HfTi2Ta2NbN6 (Pmm2)

This crystal was derived from HfTi2Nb3N6 (Pmm2; itself made from TiN by substitution) by replacing 66.7% of the Nb by Ta in an ordered pattern.

The DFT code relaxed the cell in PBE, with the DFT code's soft PAW datasets, plane waves to 420 eV, Gaussian smearing of 0.1 eV. A copy was also relaxed with the machine-learned potential PET-OMAD-S and r2SCAN.

Computing times, on virtual CPUs of a shared Intel Xeon (Granite Rapids) server
Method | k-points | One run
PBE | 10×7×3 | 2.4 min on 1 CPU
r2SCAN | 10×7×3 | 92 s on 1 CPU
PET-OMAD-S | n/a | under 1 s on 1 CPU
One run is the wall time to compute the 12-atom cell from scratch, at fixed geometry with those k-points, plus any analysis of its bands, orbitals and charges, which differs between methods.

A machine-learned potential finds that this structure, once disturbed, distorts and gains at least 5 meV per atom. The density of states is a broadened average over interpolated bands, and can be 20% or more from the value at the Fermi level itself. The k-mesh alone can make changes of about 3% in the density of states, so its trend here is hardly resolved.

The crystal is orthorhombic (Pmm2). Its primitive cell in POSCAR format:
HfTi2Ta2NbN6
1.0
3.106 0 0
0 4.3772 0
0 0 9.3622
N Ti Ta Nb Hf
6 2 2 1 1
Direct
0 0.5 0.9953
0.5 0 0.1796
0 0.5 0.3366
0.5 0 0.4955
0 0.5 0.663
0.5 0 0.834
0 0 0.3339
0 0 0.6552
0 0 0.0137
0.5 0.5 0.5
0.5 0.5 0.1649
0.5 0.5 0.8283

At 0 K, PET-OMAD-S finds it unstable, with imaginary vibration at the zone centre (down to 68i cm⁻¹).

Formation energy (eV/atom): PBE gives −1.305, PET-OMAD-S gives −1.558, r2SCAN gives −1.496
Volume per atom (Å³): PBE gives 10.61, PET-OMAD-S gives 10.29, r2SCAN gives 10.49
Density of states within 0.4 eV of E_F (states/eV per atom): PBE gives 0.42, r2SCAN gives 0.38

It has no band gap in PBE.